Computed properties of CuRe2Co3Si3 (Amm2)

This crystal was built from MnCoSi (P-62m) by replacing Mn by Re, then replacing 33.3% of the Re by Cu in an ordered pattern.

How was it computed?
We optimised the atoms and lattice with plane-wave r2SCAN in VASP, keeping the symmetry. For comparison we relaxed it with PBEsol (VASP) and the machine-learned potential MACE-MPA-0.

Computing times, on virtual CPUs of a shared Intel Xeon server
Method | k-points | One run
r2SCAN (VASP) | 7×7×9 | not given
r2SCAN (GPAW) | 7×7×9 | 4.8 min on 8 CPUs
PBEsol (VASP) | 7×7×9 | not given
SCAN+rVV10 (VASP) | 7×7×9 | not given
LAK (VASP) | 7×7×9 | not given
MACE-MPA-0 | n/a | under 1 s on 1 CPU
One run is the wall time to compute the 9-atom cell from scratch, at fixed geometry with those k-points, plus any analysis of its bands, orbitals and charges, which differs between methods.

The properties listed below are for a state with no moment on Co. The density of states is a broadened average over interpolated bands, and can be 20% or more from the value at the Fermi level itself.

Where are the atoms?
data_CuRe2Co3Si3
_symmetry_space_group_name_H-M 'Amm2'
_symmetry_Int_Tables_number 38
_cell_length_a 3.686
_cell_length_b 10.234
_cell_length_c 5.698
_cell_angle_alpha 90
_cell_angle_beta 90
_cell_angle_gamma 90
loop_
_atom_site_label
_atom_site_fract_x
_atom_site_fract_y
_atom_site_fract_z
Si1 0 0 0.9943
Si2 0.5 0.3338 0.0029
Cu1 0 0 0.4127
Re1 0 0.2905 0.2947
Co1 0.5 0 0.7528
Co2 0.5 0.1231 0.1225

What does the calculation predict?
Method | Formation energy (eV/atom) | Volume per atom (Å³) | Bulk modulus (GPa) | Density of states within 0.4 eV of E_F (states/eV per atom)
r2SCAN | −0.158 | 11.94 | n/a | 0.87
PBEsol | −0.290 | 11.86 | n/a | 0.92
MACE-MPA-0 | −0.248 | 11.94 | 222 | n/a

It has no band gap in r2SCAN, and the states at the Fermi level are mainly Co d and Re d.

What is known of its stability?
At 0 K, MACE-MPA-0 finds no imaginary vibration in a supercell of 18 atoms.